Relaxed structures: Ba2CaS3

In Ba2CaS3, every S atom was replaced by Se or Te. Each began in the structure of Ba2CaS3, and the atoms and the lattice relaxed within its symmetry.

Ba2CaS3 (P-3m1), relaxed in N12 (VASP):
{"group": "P-3m1", "cell": {"a": 4.31, "c": 10.628}, "sites": [["Ba", "2d", "1/3", "2/3", 0.3216], ["Ca", "1a", 0, 0, 0], ["S", "1b", 0, 0, 0.5], ["S", "2d", "1/3", "2/3", 0.8564]]}

Ba2CaSe3 (P-3m1), relaxed in N12 (VASP):
{"group": "P-3m1", "cell": {"a": 4.485, "c": 11.029}, "sites": [["Ba", "2d", "1/3", "2/3", 0.322], ["Ca", "1a", 0, 0, 0], ["Se", "1b", 0, 0, 0.5], ["Se", "2d", "1/3", "2/3", 0.8558]]}

Ba2CaTe3 (P-3m1), relaxed in N12 (VASP):
{"group": "P-3m1", "cell": {"a": 4.777, "c": 11.731}, "sites": [["Ba", "2d", "1/3", "2/3", 0.3225], ["Ca", "1a", 0, 0, 0], ["Te", "1b", 0, 0, 0.5], ["Te", "2d", "1/3", "2/3", 0.8553]]}

Ba2CaSe3 (P-3m1), held on the lattice of Ba2CaS3, relaxed in N12 (VASP):
{"group": "P-3m1", "cell": {"a": 4.31, "c": 10.628}, "sites": [["Ba", "2d", "1/3", "2/3", 0.3209], ["Ca", "1a", 0, 0, 0], ["Se", "1b", 0, 0, 0.5], ["Se", "2d", "1/3", "2/3", 0.8579]]}

Ba2CaSe3 (P-3m1), held on the lattice of Ba2CaS3, relaxed in LDA (SIESTA):
{"group": "P-3m1", "cell": {"a": 4.275, "c": 10.518}, "sites": [["Ba", "2d", "1/3", "2/3", 0.3202], ["Ca", "1a", 0, 0, 0], ["Se", "1b", 0, 0, 0.5], ["Se", "2d", "1/3", "2/3", 0.8594]]}
